Relaxed structures: In2GaN3

In In2GaN3, one N atom in 12 (next to 1 Ga and 3 In) was replaced by C, O or S. All runs used one cell of 24 atoms, in which the atoms and the lattice relaxed.

C substituting for N (next to 1 Ga and 3 In) in In2GaN3 (C2221), 1 in 12, relaxed in r2SCAN:
24
Lattice="4.8285 0.0005 4.793 -4.8656 -0.0087 4.8303 2.4167 -7.285 -0.0032" pbc="T T T"
In 2.406 -6.102 1.2
N -1.278 -2.338 2.3
N 1.336 -0.007 2.399
N 1.12 -4.959 2.517
Ga -0.016 -6.135 3.608
Ga 4.825 -6.15 3.602
In -2.444 -3.582 3.611
In 2.413 -3.619 3.602
In -0.015 -1.174 3.602
N -1.164 -4.957 4.715
N 3.681 -4.971 4.694
N -1.389 -0.021 4.805
N 3.46 -0.02 4.819
N -3.587 -2.328 4.947
N 1.266 -2.323 4.9
In 2.401 -6.122 6.01
In 4.821 -3.678 5.987
In -0.012 -3.639 6.027
Ga 2.407 -1.173 6.009
Ga -2.456 -1.15 6.027
N -1.328 -2.322 7.116
N 1.352 -0.028 7.213
C 1.112 -4.983 7.331
In -0.037 -1.174 8.424

C substituting for N (next to 1 Ga and 3 In) in In2GaN3 (C2221), 1 in 12, relaxed in PBEsol:
24
Lattice="4.8164 0 4.7832 -4.855 -0.0084 4.822 2.4116 -7.2733 -0.0034" pbc="T T T"
In 2.402 -6.09 1.197
N -1.274 -2.337 2.297
N 1.331 -0.006 2.395
N 1.118 -4.949 2.511
Ga -0.017 -6.123 3.602
Ga 4.816 -6.136 3.593
In -2.44 -3.579 3.603
In 2.407 -3.614 3.595
In -0.015 -1.173 3.595
N 3.671 -4.963 4.686
N -1.163 -4.947 4.708
N -1.384 -0.02 4.796
N 3.453 -0.02 4.809
N -3.579 -2.327 4.937
N 1.262 -2.322 4.889
In 2.393 -6.108 6
In 4.809 -3.672 5.975
In -0.011 -3.635 6.018
Ga 2.401 -1.172 5.998
Ga -2.451 -1.148 6.016
N -1.325 -2.321 7.104
N 1.344 -0.028 7.199
C 1.11 -4.972 7.314
In -0.038 -1.174 8.408

O substituting for N (next to 1 Ga and 3 In) in In2GaN3 (C2221), 1 in 12, relaxed in r2SCAN:
24
Lattice="4.8609 -0.0008 4.8331 -4.872 -0.0062 4.8442 2.4293 -7.2289 0.0025" pbc="T T T"
In 2.422 -6.054 1.218
In 0.005 -3.643 1.217
N -1.3 -2.316 2.305
N 3.805 -7.225 2.415
N 1.134 -4.922 2.538
Ga -0.004 -6.079 3.631
In 2.424 -3.586 3.624
In -0.007 -1.17 3.62
Ga 4.82 -6.133 3.669
In -2.417 -3.562 3.652
N -1.159 -4.927 4.732
N 3.733 -4.909 4.713
N 3.495 -0.004 4.834
N 1.052 -7.224 4.85
N -3.583 -2.316 4.955
N 1.287 -2.312 4.951
In 2.456 -6.082 6.016
In -0.029 -3.62 6.021
Ga 2.425 -1.151 6.049
Ga -2.435 -1.153 6.052
N -1.298 -2.321 7.153
N 3.789 -7.225 7.262
O 1.111 -4.951 7.392
In -0.006 -1.177 8.466

O substituting for N (next to 1 Ga and 3 In) in In2GaN3 (C2221), 1 in 12, relaxed in PBEsol:
24
Lattice="4.8505 -0.001 4.8232 -4.8617 -0.0065 4.8344 2.424 -7.2227 0.0028" pbc="T T T"
In 2.417 -6.047 1.215
In 0.005 -3.64 1.215
N -1.295 -2.315 2.301
N 3.793 -7.22 2.41
N 1.133 -4.916 2.531
Ga -0.004 -6.073 3.624
In -2.41 -3.558 3.645
In 2.419 -3.584 3.616
In -0.007 -1.171 3.613
Ga 4.809 -6.127 3.662
N -1.157 -4.922 4.725
N 3.723 -4.903 4.706
N 1.051 -7.219 4.84
N 3.491 -0.005 4.825
N -3.578 -2.317 4.943
N 1.284 -2.311 4.938
In 2.451 -6.076 6.004
In -0.029 -3.615 6.008
Ga -2.431 -1.154 6.04
Ga 2.42 -1.151 6.037
N -1.295 -2.321 7.141
N 3.778 -7.221 7.248
O 1.11 -4.944 7.375
In -0.007 -1.178 8.448

S substituting for N (next to 1 Ga and 3 In) in In2GaN3 (C2221), 1 in 12, relaxed in r2SCAN:
24
Lattice="4.9301 0.0037 4.9006 -4.9527 -0.0275 4.9234 2.4475 -7.3134 0.0121" pbc="T T T"
In 2.44 -6.098 1.231
N -1.288 -2.365 2.316
N 3.795 -7.308 2.462
N 1.133 -4.989 2.588
In -0.018 -1.197 3.62
Ga -0.023 -6.164 3.696
In 2.455 -3.645 3.677
Ga 4.758 -6.344 3.847
In -2.33 -3.444 3.837
N -1.185 -4.998 4.816
N 3.744 -5.003 4.812
N -1.423 -0.054 4.89
N 1.32 -2.303 4.976
N 3.537 -0.034 4.953
N -3.67 -2.332 5.084
In 2.572 -6.345 6.01
In -0.146 -3.49 5.979
In 4.932 -3.717 6.127
Ga -2.514 -1.151 6.171
Ga 2.479 -1.21 6.154
N -1.368 -2.317 7.288
N 1.403 -0.064 7.389
S 1.135 -4.973 7.489
In -0.027 -1.204 8.619

S substituting for N (next to 1 Ga and 3 In) in In2GaN3 (C2221), 1 in 12, relaxed in PBEsol:
24
Lattice="4.9177 0.003 4.8888 -4.9399 -0.0265 4.9111 2.4425 -7.3057 0.0119" pbc="T T T"
In 2.435 -6.089 1.228
N -1.282 -2.364 2.312
N 3.783 -7.3 2.453
N 1.132 -4.981 2.579
In -0.018 -1.196 3.614
Ga -0.022 -6.155 3.685
In 2.45 -3.642 3.667
Ga 4.746 -6.338 3.84
In -2.325 -3.442 3.826
N -1.182 -4.991 4.805
N 3.735 -4.992 4.802
N -1.418 -0.053 4.877
N 3.533 -0.035 4.942
N 1.317 -2.303 4.962
N -3.662 -2.331 5.069
In 2.565 -6.333 5.996
In -0.143 -3.489 5.967
In 4.921 -3.713 6.112
Ga 2.472 -1.209 6.14
Ga -2.506 -1.15 6.154
N -1.364 -2.316 7.271
N 1.398 -0.064 7.371
S 1.131 -4.968 7.472
In -0.026 -1.204 8.596
